Monoclinic BeCdZn2Se4 from first principles

BeCdZn2Se4 was built from BeZnTe2 (Cm) by replacing 50% of the Be by Cd in an ordered pattern, then replacing Te by Se.

Method
r2SCAN: meta-GGA DFT (our DFT code), gave the structure
HSE06: hybrid DFT (our DFT code), at the r2SCAN geometry
PBEsol: plane-wave DFT (our DFT code), relaxed for itself

Computing times, on virtual CPUs of a shared Intel Xeon server
Method | k-points | One run
r2SCAN (our DFT code) | 6×6×4 | 2.3 min on 2 CPUs
PBEsol (our DFT code) | 6×6×4 | 2.9 min on 2 CPUs
mBJ (VASP) | 6×6×4 | not given
MGGAC (VASP) | 6×6×4 | not given
HSE06 (our DFT code) | 4×4×2 | 5 min on 1 CPU
DD-RSH-CAM (our DFT code) | 4×4×2 | 4.4 min on 1 CPU
One run is the wall time to compute the 8-atom cell from scratch, at fixed geometry with those k-points, plus any analysis of its bands, orbitals and charges, which differs between methods. One run of DD-RSH-CAM (our DFT code) leaves out the run for its permittivity.

Properties
Property | Method and value
Band gap (eV) | r2SCAN gives 1.90, HSE06 gives 2.39, PBEsol gives 1.31
Formation energy (eV/atom) | r2SCAN gives −0.801, PBEsol gives −0.634
Volume per atom (Å³) | r2SCAN gives 22.66, PBEsol gives 22.20
Mean static permittivity | r2SCAN gives 9.5, PBEsol gives 10.2
Bulk modulus (GPa) | PBEsol gives 63
Harmonic-mean electron mass (m_e) | r2SCAN gives 0.148, PBEsol gives 0.118

In r2SCAN the gap is direct; the valence edge is mainly Se p; the conduction edge is mainly Zn s and Se s.

Stability
At 0 K, r2SCAN finds no imaginary vibration at the zone centre.

Structure
Monoclinic, Cm (No. 8), with a = 13.310 Å, b = 3.981 Å, c = 6.941 Å, β = 99.6°
Cd 2a (0.5024, 0, 0.513)
Be 2a (0.2556, 0, 0.760)
Zn 2a (0.9997, 0, 0.001), 2a (0.7508, 0, 0.250)
Se 2a (0.8126, 0, 0.926), 2a (0.5644, 0, 0.179), 2a (0.3027, 0, 0.458), 2a (0.0870, 0, 0.720)

Be has 4 Se at 2.22 to 2.36 Å; Zn has 4 Se at 2.42 to 2.52 Å; Cd has 4 Se at 2.59 to 2.62 Å.